Relaxed structures: Mo3Rh5

In Mo3Rh5, every Mo atom was replaced by V, Ta or W. Each began in the structure of Mo3Rh5, and the atoms and the lattice relaxed within its symmetry.

Mo3Rh5 (Amm2), relaxed in N12 (VASP):
{"group": "Amm2", "cell": {"a": 4.36, "b": 5.449, "c": 9.542}, "sites": [["Mo", "2a", 0, 0, 0.0005], ["Mo", "2a", 0, 0, 0.5052], ["Mo", "2b", 0.5, 0, 0.3347], ["Rh", "2b", 0.5, 0, 0.836], ["Rh", "4d", 0, 0.249, 0.7553], ["Rh", "4e", 0.5, 0.248, 0.0867]]}

Mo3Rh5 (Amm2), relaxed in rVV10 (VASP):
{"group": "Amm2", "cell": {"a": 4.441, "b": 5.542, "c": 9.698}, "sites": [["Mo", "2a", 0, 0, 0.0005], ["Mo", "2a", 0, 0, 0.5052], ["Mo", "2b", 0.5, 0, 0.3349], ["Rh", "2b", 0.5, 0, 0.8362], ["Rh", "4d", 0, 0.2491, 0.7554], ["Rh", "4e", 0.5, 0.248, 0.0865]]}

Mo3Rh5 (Amm2), relaxed in r2SCAN+SOC (our DFT code):
{"group": "Amm2", "cell": {"a": 4.37, "b": 5.455, "c": 9.562}, "sites": [["Mo", "2a", 0, 0, 0.0002], ["Mo", "2a", 0, 0, 0.5051], ["Mo", "2b", 0.5, 0, 0.3346], ["Rh", "2b", 0.5, 0, 0.8362], ["Rh", "4d", 0, 0.2482, 0.7554], ["Rh", "4e", 0.5, 0.2476, 0.0868]]}

Mo3Rh5 (Amm2), relaxed in HSE12 (our DFT code):
{"group": "Amm2", "cell": {"a": 4.336, "b": 5.395, "c": 9.515}, "sites": [["Mo", "2a", 0, 0, 0.0004], ["Mo", "2a", 0, 0, 0.5041], ["Mo", "2b", 0.5, 0, 0.3353], ["Rh", "2b", 0.5, 0, 0.8368], ["Rh", "4d", 0, 0.2454, 0.7548], ["Rh", "4e", 0.5, 0.2456, 0.0871]]}

V3Rh5 (Amm2), relaxed in r2SCAN+SOC (our DFT code):
{"group": "Amm2", "cell": {"a": 4.291, "b": 5.393, "c": 9.277}, "sites": [["Rh", "2b", 0.5, 0, 0.8365], ["Rh", "4d", 0, 0.2493, 0.2615], ["Rh", "4e", 0.5, 0.2496, 0.0813], ["V", "2a", 0, 0, 0.0014], ["V", "2a", 0, 0, 0.5083], ["V", "2b", 0.5, 0, 0.3287]]}

V3Rh5 (Amm2), relaxed in HSE12 (our DFT code):
{"group": "Amm2", "cell": {"a": 4.247, "b": 5.35, "c": 9.226}, "sites": [["Rh", "2b", 0.5, 0, 0.8377], ["Rh", "4d", 0, 0.2483, 0.7613], ["Rh", "4e", 0.5, 0.2491, 0.0816], ["V", "2a", 0, 0, 0.0048], ["V", "2a", 0, 0, 0.5016], ["V", "2b", 0.5, 0, 0.3306]]}

Ta3Rh5 (Amm2), relaxed in PBEsol (our DFT code):
{"group": "Amm2", "cell": {"a": 4.47, "b": 5.578, "c": 9.552}, "sites": [["Rh", "2b", 0.5, 0, 0.8335], ["Rh", "4d", 0, 0.2491, 0.7618], ["Rh", "4e", 0.5, 0.2496, 0.5813], ["Ta", "2a", 0, 0, 0.002], ["Ta", "2a", 0, 0, 0.5192], ["Ta", "2b", 0.5, 0, 0.3195]]}

Ta3Rh5 (Amm2), relaxed in r2SCAN+SOC (our DFT code):
{"group": "Amm2", "cell": {"a": 4.491, "b": 5.606, "c": 9.607}, "sites": [["Rh", "2b", 0.5, 0, 0.8338], ["Rh", "4d", 0, 0.25, 0.7626], ["Rh", "4e", 0.5, 0.2497, 0.5809], ["Ta", "2a", 0, 0, 0.0013], ["Ta", "2a", 0, 0, 0.5216], ["Ta", "2b", 0.5, 0, 0.3167]]}

Ta3Rh5 (Amm2), relaxed in HSE06 (our DFT code):
{"group": "Amm2", "cell": {"a": 4.475, "b": 5.579, "c": 9.618}, "sites": [["Rh", "2b", 0.5, 0, 0.834], ["Rh", "4d", 0, 0.2499, 0.7625], ["Rh", "4e", 0.5, 0.2491, 0.0807], ["Ta", "2a", 0, 0, 0.5258], ["Ta", "2a", 0, 0, 0.9988], ["Ta", "2b", 0.5, 0, 0.3153]]}

Ta3Rh5 (Amm2), relaxed in HSE12 (our DFT code):
{"group": "Amm2", "cell": {"a": 4.469, "b": 5.564, "c": 9.622}, "sites": [["Rh", "2b", 0.5, 0, 0.8345], ["Rh", "4d", 0, 0.2488, 0.7626], ["Rh", "4e", 0.5, 0.2487, 0.081], ["Ta", "2a", 0, 0, 0.5258], ["Ta", "2a", 0, 0, 0.9989], ["Ta", "2b", 0.5, 0, 0.3142]]}

W3Rh5 (Amm2), relaxed in N12 (VASP):
{"group": "Amm2", "cell": {"a": 4.383, "b": 5.464, "c": 9.553}, "sites": [["Rh", "2b", 0.5, 0, 0.8366], ["Rh", "4d", 0, 0.2495, 0.756], ["Rh", "4e", 0.5, 0.2485, 0.0863], ["W", "2a", 0, 0, 0.0001], ["W", "2a", 0, 0, 0.5068], ["W", "2b", 0.5, 0, 0.3325]]}

W3Rh5 (Amm2), relaxed in rVV10 (VASP):
{"group": "Amm2", "cell": {"a": 4.458, "b": 5.553, "c": 9.703}, "sites": [["Rh", "2b", 0.5, 0, 0.8367], ["Rh", "4d", 0, 0.2496, 0.7561], ["Rh", "4e", 0.5, 0.2486, 0.0859], ["W", "2a", 0, 0, 0], ["W", "2a", 0, 0, 0.5066], ["W", "2b", 0.5, 0, 0.3329]]}

W3Rh5 (Amm2), relaxed in HSE12 (our DFT code):
{"group": "Amm2", "cell": {"a": 4.36, "b": 5.42, "c": 9.537}, "sites": [["Rh", "2b", 0.5, 0, 0.8368], ["Rh", "4d", 0, 0.2448, 0.7554], ["Rh", "4e", 0.5, 0.2457, 0.0871], ["W", "2a", 0, 0, 0.0002], ["W", "2a", 0, 0, 0.5061], ["W", "2b", 0.5, 0, 0.3325]]}

Ta3Rh5 (Amm2), held on the lattice of Mo3Rh5, relaxed in r2SCAN (our DFT code):
{"group": "Amm2", "cell": {"a": 4.37, "b": 5.454, "c": 9.561}, "sites": [["Rh", "2b", 0.5, 0, 0.8346], ["Rh", "4d", 0, 0.2484, 0.7608], ["Rh", "4e", 0.5, 0.2496, 0.0821], ["Ta", "2a", 0, 0, 0.0013], ["Ta", "2a", 0, 0, 0.5181], ["Ta", "2b", 0.5, 0, 0.3206]]}

Ta3Rh5 (Amm2), held on the lattice of Mo3Rh5, relaxed in PBEsol (our DFT code):
{"group": "Amm2", "cell": {"a": 4.351, "b": 5.428, "c": 9.499}, "sites": [["Rh", "2b", 0.5, 0, 0.8345], ["Rh", "4d", 0, 0.2479, 0.7601], ["Rh", "4e", 0.5, 0.2498, 0.0827], ["Ta", "2a", 0, 0, 0.0019], ["Ta", "2a", 0, 0, 0.5158], ["Ta", "2b", 0.5, 0, 0.3227]]}

Ta3Rh5 (Amm2), held on the lattice of Mo3Rh5, relaxed in r2SCAN+SOC (our DFT code):
{"group": "Amm2", "cell": {"a": 4.37, "b": 5.454, "c": 9.562}, "sites": [["Rh", "2b", 0.5, 0, 0.8348], ["Rh", "4d", 0, 0.2485, 0.7609], ["Rh", "4e", 0.5, 0.2497, 0.0821], ["Ta", "2a", 0, 0, 0.0014], ["Ta", "2a", 0, 0, 0.5181], ["Ta", "2b", 0.5, 0, 0.3203]]}

Ta3Rh5 (Amm2), held on the lattice of Mo3Rh5, relaxed in HSE06 (our DFT code):
{"group": "Amm2", "cell": {"a": 4.343, "b": 5.408, "c": 9.528}, "sites": [["Rh", "2b", 0.5, 0, 0.8348], ["Rh", "4d", 0, 0.248, 0.761], ["Rh", "4e", 0.5, 0.2492, 0.0816], ["Ta", "2a", 0, 0, 0.0003], ["Ta", "2a", 0, 0, 0.5212], ["Ta", "2b", 0.5, 0, 0.3189]]}

Ta3Rh5 (Amm2), held on the lattice of Mo3Rh5, relaxed in HSE12 (our DFT code):
{"group": "Amm2", "cell": {"a": 4.337, "b": 5.395, "c": 9.516}, "sites": [["Rh", "2b", 0.5, 0, 0.835], ["Rh", "4d", 0, 0.2475, 0.7611], ["Rh", "4e", 0.5, 0.2491, 0.0816], ["Ta", "2a", 0, 0, 0.0003], ["Ta", "2a", 0, 0, 0.5217], ["Ta", "2b", 0.5, 0, 0.3183]]}
